Relaxed structures: NbIr

In NbIr, every Nb atom was replaced by Cu or Ru. Each began in the structure of NbIr, and the atoms and the lattice relaxed within its symmetry.

RuIr (P4/mmm), relaxed in PBEsol (VASP):
{"group": "P4/mmm", "cell": {"a": 2.685, "c": 3.8}, "sites": [["Ir", "1a", 0, 0, 0], ["Ru", "1d", 0.5, 0.5, 0.5]]}

RuIr (P4/mmm), relaxed in r2SCAN (GPAW):
{"group": "P4/mmm", "cell": {"a": 2.697, "c": 3.823}, "sites": [["Ir", "1a", 0, 0, 0], ["Ru", "1d", 0.5, 0.5, 0.5]]}

RuIr (P4/mmm), held on the lattice of NbIr, relaxed in PBEsol (VASP):
{"group": "P4/mmm", "cell": {"a": 2.839, "c": 3.859}, "sites": [["Ir", "1a", 0, 0, 0], ["Ru", "1d", 0.5, 0.5, 0.5]]}

RuIr (P4/mmm), held on the lattice of NbIr, relaxed in PBE (GPAW):
{"group": "P4/mmm", "cell": {"a": 2.867, "c": 3.89}, "sites": [["Ir", "1a", 0, 0, 0], ["Ru", "1d", 0.5, 0.5, 0.5]]}

RuIr (P4/mmm), held on the lattice of NbIr, relaxed in r2SCAN (GPAW):
{"group": "P4/mmm", "cell": {"a": 2.861, "c": 3.875}, "sites": [["Ir", "1a", 0, 0, 0], ["Ru", "1d", 0.5, 0.5, 0.5]]}
